Relaxed structures: TaWMo2N2

A uniaxial stress strained TaWMo2N2 along [100]. Positive strain is tensile. Indices refer to the conventional cell of the ordered crystal (P21/m). On the tetragonal axes of the simpler crystal in which Ta and W aren't told apart, [100] is of the type <100>. The atoms and the rest of the lattice relaxed, so that the only stress is the imposed one.

TaWMo2N2 (P21/m), -3% uniaxial strain along [100], relaxed in PBEsol (VASP):
{"group": "P2_1/m", "cell": {"a": 5.906, "b": 3.084, "c": 7.803, "beta": 90.05}, "sites": [["Mo", "2e", 0.1274, 0.25, 0.8957], ["Mo", "2e", 0.3773, 0.75, 0.1042], ["N", "2e", 0.1277, 0.25, 0.6233], ["N", "2e", 0.3789, 0.75, 0.3784], ["Ta", "2e", 0.125, 0.25, 0.3369], ["W", "2e", 0.374, 0.75, 0.6633]]}

TaWMo2N2 (P21/m), -1.5% uniaxial strain along [100], relaxed in PBEsol (VASP):
{"group": "P2_1/m", "cell": {"a": 5.997, "b": 3.065, "c": 7.773, "beta": 90.05}, "sites": [["Mo", "2e", 0.1275, 0.25, 0.8963], ["Mo", "2e", 0.3775, 0.75, 0.1038], ["N", "2e", 0.1278, 0.25, 0.6234], ["N", "2e", 0.379, 0.75, 0.3783], ["Ta", "2e", 0.1249, 0.25, 0.3364], ["W", "2e", 0.3738, 0.75, 0.6637]]}

TaWMo2N2 (P21/m), +1.5% uniaxial strain along [100], relaxed in PBEsol (VASP):
{"group": "P2_1/m", "cell": {"a": 6.18, "b": 3.027, "c": 7.718, "beta": 90.03}, "sites": [["Mo", "2e", 0.128, 0.25, 0.8976], ["Mo", "2e", 0.3777, 0.75, 0.1028], ["N", "2e", 0.1279, 0.25, 0.6239], ["N", "2e", 0.3794, 0.75, 0.378], ["Ta", "2e", 0.125, 0.25, 0.3362], ["W", "2e", 0.3735, 0.75, 0.6642]]}

TaWMo2N2 (P21/m), +3% uniaxial strain along [100], relaxed in PBEsol (VASP):
{"group": "P2_1/m", "cell": {"a": 6.271, "b": 3.009, "c": 7.694, "beta": 90.02}, "sites": [["Mo", "2e", 0.1283, 0.25, 0.898], ["Mo", "2e", 0.378, 0.75, 0.1025], ["N", "2e", 0.128, 0.25, 0.6241], ["N", "2e", 0.3797, 0.75, 0.378], ["Ta", "2e", 0.125, 0.25, 0.3361], ["W", "2e", 0.3735, 0.75, 0.6643]]}

TaWMo2N2 (P21/m), +3% uniaxial strain along [100], other dimensions held, relaxed in PBEsol (VASP):
{"group": "P2_1/m", "cell": {"a": 6.271, "b": 3.045, "c": 7.745, "beta": 90.04}, "sites": [["Mo", "2e", 0.1283, 0.25, 0.8977], ["Mo", "2e", 0.3779, 0.75, 0.1026], ["N", "2e", 0.1281, 0.25, 0.6243], ["N", "2e", 0.3797, 0.75, 0.3776], ["Ta", "2e", 0.125, 0.25, 0.3362], ["W", "2e", 0.3735, 0.75, 0.6643]]}
